Orthorhombic Er3Mn4Al4 from first principles

The starting structure is that of Hf3Cu4Si4 (Immm), with Hf replaced by Er, Cu replaced by Mn, and Si replaced by Al.

Method
VASP relaxed the atoms and the lattice in PBE, with PBE PAW potentials (Al, Mn_pv, Er_3), a 520 eV cutoff, Gaussian smearing of 0.1 eV and 6×4×2 k-points along the computed cell's own vectors. The spins are collinear and spin–orbit coupling is left out, so no moment has an orbital part. An atom's moment is the part within a sphere round it, so the atoms' moments needn't add up to the cell's. In a test, such moments on V to Ni lay typically 0.2 to 0.4 μB from measured ordered moments. In a test, a search of spin orders like the one below ended with antiparallel spins for three in four known antiferromagnets, and with parallel ones for seven in eight ferromagnets.

Computing times, on virtual CPUs of a shared Intel Xeon server
Method | k-points | Work | Runs | Total CPU time
PBE (VASP) | 6×4×2 | 1 cell of 22 atoms, relaxed | 11 | 13 h
A total includes any relaxation, mostly from another method's geometry, and further runs for band edges, spin states, other properties or references, whose cells and meshes can differ.

The 4f electrons of Er are frozen in the core, as in Er³⁺, so no computed moment includes theirs. By Hund's rules the free ion has 9 μB, from spin and orbit together, and a crystal's field can lower that. The PBE formation energy is against the pure elements, each relaxed by the same method, and has no fitted corrections. In a test on known compounds, such values lay typically 0.05 eV per atom from measured enthalpies, and over 0.18 in one case of ten. It doesn't show whether the crystal is stable against other compounds.

Results
Net spin moment of the 22-atom cell, without the 4f electrons of Er: PBE gives 0.00 μB
Formation energy: PBE gives −0.175 eV/atom
Volume: PBE gives 18.25 Å³ per atom

In PBE the state given has antiparallel spins that cancel, and no gap or one of under 0.1 eV. Its spins started with sizes of 4 μB on Mn. The cell was doubled to hold this order. The crystal was first relaxed from a start with parallel spins, and two other patterns of signs were then tried at that geometry. The lower lay 20 meV per atom of Mn below the first state, so it was relaxed in its turn and is the one given. The first had parallel spins, with a net moment of 20.01 μB for this cell. An order that wasn't tried may lie lower. The relaxation kept the symmetry of the atoms and their starting spins. Any distortions of under 0.02 Å were then averaged out.

Structure
The crystal is orthorhombic (Immm). Its 22-atom cell in extended XYZ format, in Å:
22
Lattice="-4.5267 0 0 0 6.2745 0 0 0 -14.1325" pbc="T T T"
Al 0 4.988 0
Al 0 1.287 0
Al -2.263 3.137 -2.978
Al 0 0 -4.088
Al -2.263 1.851 -7.066
Al -2.263 4.424 -7.066
Al 0 0 -10.044
Al -2.263 3.137 -11.155
Mn 0 4.248 -2.405
Mn -2.263 1.111 -4.661
Mn 0 2.027 -2.405
Mn -2.263 5.164 -4.661
Mn -2.263 1.111 -9.471
Mn 0 4.248 -11.728
Mn -2.263 5.164 -9.471
Mn 0 2.027 -11.728
Er -2.263 0 -1.862
Er 0 3.137 -5.204
Er -2.263 3.137 0
Er 0 3.137 -8.929
Er -2.263 0 -12.27
Er 0 0 -7.066

Spin moments in μB, without the 4f electrons of Er, in the same order of atoms:
PBE: 0.00 0.00 0.00 0.00 0.00 0.00 0.00 0.00 2.31 2.31 −2.31 −2.31 −2.31 −2.31 2.31 2.31 0.00 0.00 0.00 0.00 0.00 0.00